Relaxed structures: Nb3Ge

One point defect at a time was put into Nb3Ge: Ge vacancy; Nb-on-Ge antisite; H interstitial. The perfect cell has 32 atoms. Its lattice was held, and the atoms relaxed.

Nb3Ge (Pm-3n), relaxed in PBE (GPAW):
{"group": "Pm-3n", "cell": {"a": 5.154}, "sites": [["Ge", "2a", 0, 0, 0], ["Nb", "6d", 0, 0.25, 0.5]]}

A neutral Ge vacancy in Nb3Ge (Pm-3n), 32-atom cell, relaxed in PBE (GPAW):
{"group": "Im-3", "cell": {"a": 10.309}, "sites": [["Ge", "6b", 0, 0, 0.5], ["Ge", "8c", 0.25, 0.25, 0.25], ["Nb", "24g", 0, 0.1251, 0.2527], ["Nb", "24g", 0, 0.3733, 0.2501]]}

A neutral Nb-on-Ge antisite in Nb3Ge (Pm-3n), 32-atom cell, relaxed in PBE (GPAW):
{"group": "Im-3", "cell": {"a": 10.309}, "sites": [["Ge", "6b", 0, 0, 0.5], ["Ge", "8c", 0.25, 0.25, 0.25], ["Nb", "2a", 0, 0, 0], ["Nb", "24g", 0, 0.1245, 0.2534], ["Nb", "24g", 0, 0.3756, 0.248]]}

A neutral H interstitial in Nb3Ge (Pm-3n), 32-atom cell, relaxed in PBE (GPAW):
{"group": "I-4m2", "cell": {"a": 10.309, "c": 10.309}, "sites": [["Ge", "8i", 0, 0.2509, 0.8761], ["Ge", "8i", 0, 0.2513, 0.374], ["H", "2b", 0, 0, 0.5], ["Nb", "8g", 0.2498, 0.2498, 0.5], ["Nb", "8h", 0.2493, 0.2507, 0.75], ["Nb", "8i", 0, 0.1243, 0.1246], ["Nb", "8i", 0, 0.1285, 0.6314], ["Nb", "8i", 0, 0.3748, 0.1247], ["Nb", "8i", 0, 0.3752, 0.6244]]}
